Relaxed structures: LuF3

Biaxial strain was applied to LuF3 in the (0001) plane. Positive strain is tensile. The atoms and the rest of the lattice relaxed, so that the only stress is the imposed one.

LuF3 (P-3m1), -1.2% biaxial strain in the (0001) plane, relaxed in PBE (VASP):
{"group": "P-3m1", "cell": {"a": 3.826, "c": 4.261}, "sites": [["F", "1a", 0, 0, 0], ["F", "2d", "1/3", "2/3", 0.614], ["Lu", "1b", 0, 0, 0.5]]}

LuF3 (P-3m1), +1.2% biaxial strain in the (0001) plane, relaxed in PBE (VASP):
{"group": "P-3m1", "cell": {"a": 3.919, "c": 4.245}, "sites": [["F", "1a", 0, 0, 0], ["F", "2d", "1/3", "2/3", 0.599], ["Lu", "1b", 0, 0, 0.5]]}

LuF3 (P-3m1), +2.4% biaxial strain in the (0001) plane, relaxed in PBE (VASP) (doubtful):
{"group": "P-3m1", "cell": {"a": 3.966, "c": 4.239}, "sites": [["F", "1a", 0, 0, 0], ["F", "2d", "1/3", "2/3", 0.5907], ["Lu", "1b", 0, 0, 0.5]]}

LuF3 (P-3m1), +2.4% biaxial strain in the (0001) plane, other dimensions held, relaxed in PBE (VASP):
{"group": "P-3m1", "cell": {"a": 3.966, "c": 4.252}, "sites": [["F", "1a", 0, 0, 0], ["F", "2d", "1/3", "2/3", 0.5904], ["Lu", "1b", 0, 0, 0.5]]}
